Relaxed structures: La2C2IBr

In a sheet of La2C2IBr, a fraction x of the C atoms was replaced by N. Every composition used one cell of 12 atoms with 4 of these sites, and the atoms and the in-plane lattice relaxed.

A sheet of La2C2IBr, relaxed in PBE (SIESTA):
12
Lattice="0 -7.597 0 4.1239 0 0 0 0 20.1238" pbc="T T F"
I 2.062 -5.356 6.46
I 0 -1.558 6.46
La 0 -6.601 8.675
La 2.062 -2.803 8.675
C 0 -4.391 9.873
C 2.062 -0.592 9.873
C 2.062 -7.012 10.543
C 0 -3.214 10.543
La 2.062 -4.803 11.736
La 0 -1.004 11.736
Br 0 -6.023 13.662
Br 2.062 -2.225 13.662

A sheet of La2N2IBr, relaxed in PBEsol (GPAW):
12
Lattice="0 -7.5474 0 3.8857 0 0 0 0 19.9919" pbc="T T F"
I 1.943 -5.203 6.596
I 0 -1.429 6.596
La 0 -6.521 8.811
La 1.943 -2.748 8.811
N 0 -4.415 9.869
N 1.943 -0.641 9.869
N 1.943 -6.913 10.407
N 0 -3.139 10.407
La 1.943 -4.809 11.469
La 0 -1.035 11.469
Br 0 -6.102 13.397
Br 1.943 -2.328 13.397

A sheet of La2N2IBr, relaxed in PBE (SIESTA):
12
Lattice="0 -7.6919 0 3.959 0 0 0 0 19.9919" pbc="T T F"
I 1.98 -5.285 6.534
I 0 -1.439 6.534
La 0 -6.625 8.782
La 1.98 -2.779 8.782
N 0 -4.514 9.877
N 1.98 -0.668 9.877
N 1.98 -7.031 10.4
N 0 -3.185 10.4
La 1.98 -4.924 11.498
La 0 -1.078 11.498
Br 0 -6.235 13.457
Br 1.98 -2.389 13.457
